Relaxed structures: Ni3Cu5

In Ni3Cu5, a fraction x of the Cu atoms was replaced by Fe. Every composition used one cell of 8 atoms with 5 of these sites, and the atoms and the lattice relaxed.

Ni3Cu5 (Cmmm), relaxed in PBEsol:
{"group": "Cmmm", "cell": {"a": 7.026, "b": 7.045, "c": 3.522}, "sites": [["Cu", "2b", 0, 0.5, 0], ["Cu", "4e", 0.25, 0.25, 0], ["Cu", "4j", 0, 0.2498, 0.5], ["Ni", "2a", 0, 0, 0], ["Ni", "4h", 0.247, 0, 0.5]]}

Ni3Cu5 (Cmmm), relaxed in HSE06:
{"group": "Cmmm", "cell": {"a": 7.154, "b": 7.225, "c": 3.503}, "sites": [["Cu", "2b", 0, 0.5, 0], ["Cu", "4e", 0.25, 0.25, 0], ["Cu", "4j", 0, 0.2496, 0.5], ["Ni", "2a", 0, 0, 0], ["Ni", "4h", 0.245, 0, 0.5]]}

Ni3Cu5 (Cmmm), relaxed in HSEsol:
{"group": "Cmmm", "cell": {"a": 7.053, "b": 7.126, "c": 3.463}, "sites": [["Cu", "2b", 0, 0.5, 0], ["Cu", "4e", 0.25, 0.25, 0], ["Cu", "4j", 0, 0.2494, 0.5], ["Ni", "2a", 0, 0, 0], ["Ni", "4h", 0.2458, 0, 0.5]]}

Ni3Fe2Cu3 (Cmmm), spin-polarized, relaxed in r2SCAN:
{"group": "Cmmm", "cell": {"a": 6.853, "b": 7.388, "c": 3.568}, "sites": [["Cu", "2b", 0, 0.5, 0], ["Cu", "4h", 0.2476, 0, 0.5], ["Fe", "4e", 0.25, 0.25, 0], ["Ni", "2a", 0, 0, 0], ["Ni", "4j", 0, 0.2494, 0.5]]}

Ni3Fe3Cu2 (Cmmm), spin-polarized, relaxed in HSE06:
{"group": "Cmmm", "cell": {"a": 6.994, "b": 7.525, "c": 3.624}, "sites": [["Cu", "4e", 0.25, 0.25, 0], ["Fe", "2b", 0, 0.5, 0], ["Fe", "4h", 0.2417, 0, 0.5], ["Ni", "2a", 0, 0, 0], ["Ni", "4j", 0, 0.2551, 0.5]]}

Ni3Fe4Cu (Cmmm), spin-polarized, relaxed in r2SCAN:
{"group": "Cmmm", "cell": {"a": 7.076, "b": 7.221, "c": 3.536}, "sites": [["Cu", "2b", 0, 0.5, 0], ["Fe", "4e", 0.25, 0.25, 0], ["Fe", "4j", 0, 0.2452, 0.5], ["Ni", "2a", 0, 0, 0], ["Ni", "4h", 0.2478, 0.5, 0.5]]}

Ni3Fe5 (Cmmm), spin-polarized, relaxed in PBEsol:
{"group": "Cmmm", "cell": {"a": 6.958, "b": 7.149, "c": 3.489}, "sites": [["Fe", "2b", 0, 0.5, 0], ["Fe", "4e", 0.25, 0.25, 0], ["Fe", "4j", 0, 0.2446, 0.5], ["Ni", "2a", 0, 0, 0], ["Ni", "4h", 0.2496, 0.5, 0.5]]}
